ZrPtSe4 (P3m1)

This crystal was built from SnPtS4 (P3m1; itself made from SnS2 by substitution) by replacing Sn by Zr, then replacing S by Se.

Method
VASP relaxed the cell in PBE+D3(BJ), with PBE PAW potentials (Se, Zr_sv, Pt), a 450 eV cutoff, Gaussian smearing of 0.1 eV. That geometry also served for r2SCAN (GPAW).

Computing times, on virtual CPUs of a shared server
Method | k-points | One run
PBE+D3(BJ) (VASP) | 12×12×3 | not given
r2SCAN (GPAW) | 12×12×3 | 2.9 min on 4 CPUs
One run is the wall time to compute the 6-atom cell from scratch, at fixed geometry with those k-points, plus any analysis of its bands, orbitals and charges, which differs between methods.

The density of states is a broadened average over interpolated bands, and can be 20% or more from the value at the Fermi level itself.

Structure
data_ZrPtSe4
_symmetry_space_group_name_H-M 'P3m1'
_symmetry_Int_Tables_number 156
_cell_length_a 3.726
_cell_length_b 3.726
_cell_length_c 11.438
_cell_angle_alpha 90
_cell_angle_beta 90
_cell_angle_gamma 120
loop_
_atom_site_label
_atom_site_fract_x
_atom_site_fract_y
_atom_site_fract_z
Se1 0.6667 0.3333 0.2607
Se2 0.3333 0.6667 0.7347
Se3 0 0 0.0161
Se4 0 0 0.489
Zr1 0.6667 0.3333 0.875
Pt1 0.3333 0.6667 0.3745

Properties
Property | Method and value
Formation energy (eV/atom) | PBE+D3(BJ) gives −0.840
Volume per atom (Å³) | PBE+D3(BJ) gives 22.93
Density of states at E_F (states/eV per atom) | PBE+D3(BJ) gives 0.17, r2SCAN gives 0.10

It has no band gap in PBE+D3(BJ), and the states at the Fermi level are mainly Se p and Zr d. The tight-binding model GFN1-xTB has no result, as it relaxes the crystal to another structure.